Relaxed structures: Y2Co2Zn

In Y2Co2Zn, one Zn atom in 6 was replaced by Li, Al or Ga. All runs used one cell of 30 atoms, in which the atoms and the lattice relaxed.

Y2Co2Zn (P4/mbm), relaxed in r2SCAN:
{"group": "P4/mbm", "cell": {"a": 6.765, "c": 3.989}, "sites": [["Co", "4h", 0.1143, 0.3857, 0.5], ["Y", "4g", 0.183, 0.683, 0], ["Zn", "2b", 0, 0, 0.5]]}

Y2Co2Zn (P4/mbm), relaxed in HSE06 (doubtful: it relaxed to a cell whose proportions differ from the given one's by over 8%):
{"group": "P4/mbm", "cell": {"a": 6.994, "c": 3.798}, "sites": [["Co", "4h", 0.1083, 0.3917, 0.5], ["Y", "4g", 0.1866, 0.6866, 0], ["Zn", "2b", 0, 0, 0.5]]}

Y2Co2Zn (P4/mbm), relaxed in HISS (doubtful: it relaxed to a cell whose proportions differ from the given one's by over 8%):
{"group": "P4/mbm", "cell": {"a": 7.068, "c": 3.739}, "sites": [["Co", "4h", 0.1062, 0.3938, 0.5], ["Y", "4g", 0.1879, 0.6879, 0], ["Zn", "2b", 0, 0, 0.5]]}

Li substituting for Zn in Y2Co2Zn (P4/mbm), 1 in 6, spin-polarized, relaxed in r2SCAN:
{"group": "P4/m", "cell": {"a": 7.003, "c": 11.835}, "sites": [["Co", "4j", 0.1231, 0.4024, 0], ["Co", "8l", 0.1049, 0.3784, 0.3344], ["Li", "1a", 0, 0, 0], ["Y", "4k", 0.1852, 0.6775, 0.5], ["Y", "8l", 0.1865, 0.6765, 0.1695], ["Zn", "1c", 0.5, 0.5, 0], ["Zn", "2g", 0, 0, 0.3309], ["Zn", "2h", 0.5, 0.5, 0.3359]]}

Li substituting for Zn in Y2Co2Zn (P4/mbm), 1 in 6, spin-polarized, relaxed in PBEsol:
{"group": "P4/m", "cell": {"a": 6.76, "c": 11.733}, "sites": [["Co", "4j", 0.1371, 0.41, 0], ["Co", "8l", 0.1193, 0.3862, 0.3331], ["Li", "1a", 0, 0, 0], ["Y", "4k", 0.1804, 0.6827, 0.5], ["Y", "8l", 0.1818, 0.6815, 0.1682], ["Zn", "1c", 0.5, 0.5, 0], ["Zn", "2g", 0, 0, 0.3315], ["Zn", "2h", 0.5, 0.5, 0.3366]]}

Li substituting for Zn in Y2Co2Zn (P4/mbm), 1 in 6, spin-polarized, relaxed in HSE06 (doubtful: it relaxed to a cell whose proportions differ from the given one's by over 8%):
{"group": "P4/m", "cell": {"a": 7.4, "c": 11.333}, "sites": [["Co", "4j", 0.117, 0.3643, 0], ["Co", "8l", 0.1101, 0.3421, 0.3346], ["Li", "1a", 0, 0, 0], ["Y", "4k", 0.1802, 0.6472, 0.5], ["Y", "8l", 0.1819, 0.6501, 0.1707], ["Zn", "1c", 0.5, 0.5, 0], ["Zn", "2g", 0, 0, 0.3355], ["Zn", "2h", 0.5, 0.5, 0.3357]]}

Li substituting for Zn in Y2Co2Zn (P4/mbm), 1 in 6, spin-polarized, relaxed in HISS (doubtful: it relaxed to a cell whose proportions differ from the given one's by over 8%):
{"group": "P4/m", "cell": {"a": 7.444, "c": 11.399}, "sites": [["Co", "4j", 0.1185, 0.3631, 0], ["Co", "8l", 0.1098, 0.342, 0.3351], ["Li", "1a", 0, 0, 0], ["Y", "4k", 0.181, 0.6469, 0.5], ["Y", "8l", 0.1828, 0.6495, 0.1715], ["Zn", "1c", 0.5, 0.5, 0], ["Zn", "2g", 0, 0, 0.335], ["Zn", "2h", 0.5, 0.5, 0.3357]]}

Al substituting for Zn in Y2Co2Zn (P4/mbm), 1 in 6, spin-polarized, relaxed in r2SCAN:
{"group": "P4/m", "cell": {"a": 6.932, "c": 11.951}, "sites": [["Al", "1a", 0, 0, 0], ["Co", "4j", 0.0972, 0.3719, 0], ["Co", "8l", 0.1056, 0.3783, 0.3344], ["Y", "4k", 0.1859, 0.6777, 0.5], ["Y", "8l", 0.1874, 0.6778, 0.1677], ["Zn", "1c", 0.5, 0.5, 0], ["Zn", "2g", 0, 0, 0.333], ["Zn", "2h", 0.5, 0.5, 0.3337]]}

Al substituting for Zn in Y2Co2Zn (P4/mbm), 1 in 6, spin-polarized, relaxed in PBEsol:
{"group": "P4/m", "cell": {"a": 6.69, "c": 11.882}, "sites": [["Al", "1a", 0, 0, 0], ["Co", "4j", 0.1094, 0.3751, 0], ["Co", "8l", 0.1187, 0.3851, 0.3344], ["Y", "4k", 0.1811, 0.6819, 0.5], ["Y", "8l", 0.1827, 0.6813, 0.1676], ["Zn", "1c", 0.5, 0.5, 0], ["Zn", "2g", 0, 0, 0.3321], ["Zn", "2h", 0.5, 0.5, 0.334]]}

Al substituting for Zn in Y2Co2Zn (P4/mbm), 1 in 6, spin-polarized, relaxed in HSE06 (doubtful: it relaxed to a cell whose proportions differ from the given one's by over 8%):
{"group": "P4/m", "cell": {"a": 7.401, "c": 11.123}, "sites": [["Al", "1a", 0, 0, 0], ["Co", "4j", 0.1052, 0.3276, 0], ["Co", "8l", 0.11, 0.3382, 0.3327], ["Y", "4k", 0.1792, 0.6458, 0.5], ["Y", "8l", 0.1804, 0.6443, 0.1646], ["Zn", "1c", 0.5, 0.5, 0], ["Zn", "2g", 0, 0, 0.3294], ["Zn", "2h", 0.5, 0.5, 0.3329]]}

Al substituting for Zn in Y2Co2Zn (P4/mbm), 1 in 6, spin-polarized, relaxed in HISS (doubtful: it relaxed to a cell whose proportions differ from the given one's by over 8%):
{"group": "P4/m", "cell": {"a": 7.446, "c": 11.223}, "sites": [["Al", "1a", 0, 0, 0], ["Co", "4j", 0.1079, 0.3368, 0], ["Co", "8l", 0.1098, 0.3394, 0.3333], ["Y", "4k", 0.18, 0.6458, 0.5], ["Y", "8l", 0.181, 0.6453, 0.1668], ["Zn", "1c", 0.5, 0.5, 0], ["Zn", "2g", 0, 0, 0.3302], ["Zn", "2h", 0.5, 0.5, 0.3336]]}

Ga substituting for Zn in Y2Co2Zn (P4/mbm), 1 in 6, spin-polarized, relaxed in r2SCAN:
{"group": "P4/m", "cell": {"a": 6.95, "c": 11.884}, "sites": [["Co", "4j", 0.1228, 0.3936, 0], ["Co", "8l", 0.1229, 0.3958, 0.3333], ["Ga", "1a", 0, 0, 0], ["Y", "4k", 0.1775, 0.6866, 0.5], ["Y", "8l", 0.1763, 0.6873, 0.1663], ["Zn", "1c", 0.5, 0.5, 0], ["Zn", "2g", 0, 0, 0.3351], ["Zn", "2h", 0.5, 0.5, 0.3329]]}

Ga substituting for Zn in Y2Co2Zn (P4/mbm), 1 in 6, spin-polarized, relaxed in PBEsol:
{"group": "P4/m", "cell": {"a": 6.689, "c": 11.857}, "sites": [["Co", "4j", 0.1148, 0.3801, 0], ["Co", "8l", 0.1215, 0.3878, 0.3338], ["Ga", "1a", 0, 0, 0], ["Y", "4k", 0.1801, 0.6831, 0.5], ["Y", "8l", 0.1804, 0.6833, 0.1669], ["Zn", "1c", 0.5, 0.5, 0], ["Zn", "2g", 0, 0, 0.3339], ["Zn", "2h", 0.5, 0.5, 0.3328]]}

Ga substituting for Zn in Y2Co2Zn (P4/mbm), 1 in 6, spin-polarized, relaxed in HSE06 (doubtful: it relaxed to a cell whose proportions differ from the given one's by over 8%):
{"group": "P4/m", "cell": {"a": 7.397, "c": 11.178}, "sites": [["Co", "4j", 0.1599, 0.3894, 0], ["Co", "8l", 0.1599, 0.3893, 0.3335], ["Ga", "1a", 0, 0, 0], ["Y", "4k", 0.1465, 0.6793, 0.5], ["Y", "8l", 0.1464, 0.6804, 0.1667], ["Zn", "1c", 0.5, 0.5, 0], ["Zn", "2g", 0, 0, 0.3321], ["Zn", "2h", 0.5, 0.5, 0.3334]]}

Ga substituting for Zn in Y2Co2Zn (P4/mbm), 1 in 6, spin-polarized, relaxed in HISS (doubtful: it relaxed to a cell whose proportions differ from the given one's by over 8%):
{"group": "P4/m", "cell": {"a": 7.428, "c": 11.256}, "sites": [["Co", "4j", 0.1593, 0.389, 0], ["Co", "8l", 0.1596, 0.3891, "1/3"], ["Ga", "1a", 0, 0, 0], ["Y", "4k", 0.1467, 0.6793, 0.5], ["Y", "8l", 0.1461, 0.6805, 0.1665], ["Zn", "1c", 0.5, 0.5, 0], ["Zn", "2g", 0, 0, 0.3331], ["Zn", "2h", 0.5, 0.5, 0.333]]}
